K2SrZn2Se3S (P1)

K2SrZn2Se3S was derived from K2SrZn2S4 (C2/m) by replacing 75% of the S by Se in an ordered pattern, then rearranging the S and Se atoms into a pattern of space group P1.

Method
Structure relaxed by HSE06 in the program VASP. Relaxed separately: r2SCAN (VASP).

Computing times, on virtual CPUs of a shared Intel Xeon server
Method | k-points | One run
HSE06 (VASP) | 2×2×2 | not given
r2SCAN (VASP) | 3×3×3 | not given
r2SCAN+D4 (VASP) | 3×3×3 | not given
TASK (GPAW) | 3×3×3 | 8.4 min on 8 CPUs
r2SCANh (VASP) | 2×2×2 | not given
One run is the wall time to compute the 18-atom cell from scratch, at fixed geometry with those k-points, plus any analysis of its bands, orbitals and charges, which differs between methods. Semilocal runs correct the energies, forces and stresses of HSE06 (VASP) for a coarse k-mesh, and a single run's time leaves them out.

The formation energy's elemental references include the S8 molecule. The HSE06 k-mesh is coarse, which can put its gap about 0.1 eV off.

Properties
Band gap (eV): HSE06 gives 2.67, r2SCAN gives 2.19
Formation energy (eV/atom): HSE06 gives −1.333, r2SCAN gives −1.395
Volume per atom (Å³): HSE06 gives 28.30, r2SCAN gives 27.84

In HSE06 the gap is indirect; the valence edge is mainly Se p; the conduction edge is mainly Zn s and Se s. TASK in the program GPAW disagrees on the band gap, giving 3.49 eV. Local-orbital PBEsol+D3 in the program GPAW disagrees on the band gap, giving 1.48 eV.

Stability
At 0 K, the machine-learned potential SevenNet-0 finds no imaginary vibration at the zone centre. In HSE06 another ordering, of space group P-1, lies 4 meV/atom lower.

Structure
The crystal is triclinic, P1 (No. 1), with a = 8.207 Å, b = 8.324 Å, c = 8.378 Å, α = 104.4°, β = 112.5°, γ = 90.0°. Its sites are S (0.159, 0.109, 0.436), (0.777, 0.266, 0.065); Se (0.177, 0.610, 0.439), (0.838, 0.897, 0.588), (0.838, 0.396, 0.586), (0.261, 0.241, 0.964), (0.258, 0.742, 0.969), (0.762, 0.764, 0.055); K (0.572, 0.064, 0.246), (0.572, 0.560, 0.250), (0.456, 0.945, 0.763), (0.455, 0.437, 0.765); Zn (0.037, 0.166, 0.663), (0.035, 0.667, 0.669), (0.982, 0.844, 0.358), (0.979, 0.334, 0.355); Sr (0.012, 0.008, 0.019), (0.009, 0.500, 0.014).